Relaxed structures: Al2AsSb

A uniaxial stress strained Al2AsSb along [001]. Positive strain is tensile. The atoms and the rest of the lattice relaxed, so that the only stress is the imposed one.

Al2AsSb (P-4m2), relaxed in LDA (GPAW):
{"group": "P-4m2", "cell": {"a": 4.15, "c": 5.87}, "sites": [["Al", "2g", 0, 0.5, 0.2315], ["As", "1b", 0.5, 0.5, 0], ["Sb", "1d", 0, 0, 0.5]]}

Al2AsSb (P-4m2), -2.4% uniaxial strain along [001], relaxed in PBEsol (VASP):
{"group": "P-4m2", "cell": {"a": 4.224, "c": 5.784}, "sites": [["Al", "2g", 0, 0.5, 0.2301], ["As", "1b", 0.5, 0.5, 0], ["Sb", "1d", 0, 0, 0.5]]}

Al2AsSb (P-4m2), -2.4% uniaxial strain along [001], relaxed in LDA (GPAW):
{"group": "P-4m2", "cell": {"a": 4.185, "c": 5.729}, "sites": [["Al", "2g", 0, 0.5, 0.2309], ["As", "1b", 0.5, 0.5, 0], ["Sb", "1d", 0, 0, 0.5]]}

Al2AsSb (P-4m2), -1.2% uniaxial strain along [001], relaxed in PBEsol (VASP):
{"group": "P-4m2", "cell": {"a": 4.207, "c": 5.855}, "sites": [["Al", "2g", 0, 0.5, 0.2304], ["As", "1b", 0.5, 0.5, 0], ["Sb", "1d", 0, 0, 0.5]]}

Al2AsSb (P-4m2), -1.2% uniaxial strain along [001], relaxed in LDA (GPAW):
{"group": "P-4m2", "cell": {"a": 4.167, "c": 5.8}, "sites": [["Al", "2g", 0, 0.5, 0.2312], ["As", "1b", 0.5, 0.5, 0], ["Sb", "1d", 0, 0, 0.5]]}

Al2AsSb (P-4m2), +1.2% uniaxial strain along [001], relaxed in PBEsol (VASP):
{"group": "P-4m2", "cell": {"a": 4.173, "c": 5.997}, "sites": [["Al", "2g", 0, 0.5, 0.231], ["As", "1b", 0.5, 0.5, 0], ["Sb", "1d", 0, 0, 0.5]]}

Al2AsSb (P-4m2), +1.2% uniaxial strain along [001], relaxed in LDA (GPAW):
{"group": "P-4m2", "cell": {"a": 4.134, "c": 5.94}, "sites": [["Al", "2g", 0, 0.5, 0.2317], ["As", "1b", 0.5, 0.5, 0], ["Sb", "1d", 0, 0, 0.5]]}

Al2AsSb (P-4m2), +2.4% uniaxial strain along [001], relaxed in PBEsol (VASP):
{"group": "P-4m2", "cell": {"a": 4.157, "c": 6.068}, "sites": [["Al", "2g", 0, 0.5, 0.2312], ["As", "1b", 0.5, 0.5, 0], ["Sb", "1d", 0, 0, 0.5]]}

Al2AsSb (P-4m2), +2.4% uniaxial strain along [001], relaxed in LDA (GPAW):
{"group": "P-4m2", "cell": {"a": 4.118, "c": 6.011}, "sites": [["Al", "2g", 0, 0.5, 0.2319], ["As", "1b", 0.5, 0.5, 0], ["Sb", "1d", 0, 0, 0.5]]}

Al2AsSb (P-4m2), +2.4% uniaxial strain along [001], other dimensions held, relaxed in PBEsol (VASP):
{"group": "P-4m2", "cell": {"a": 4.19, "c": 6.068}, "sites": [["Al", "2g", 0, 0.5, 0.2313], ["As", "1b", 0.5, 0.5, 0], ["Sb", "1d", 0, 0, 0.5]]}

Al2AsSb (P-4m2), +2.4% uniaxial strain along [001], other dimensions held, relaxed in LDA (GPAW):
{"group": "P-4m2", "cell": {"a": 4.15, "c": 6.011}, "sites": [["Al", "2g", 0, 0.5, 0.232], ["As", "1b", 0.5, 0.5, 0], ["Sb", "1d", 0, 0, 0.5]]}
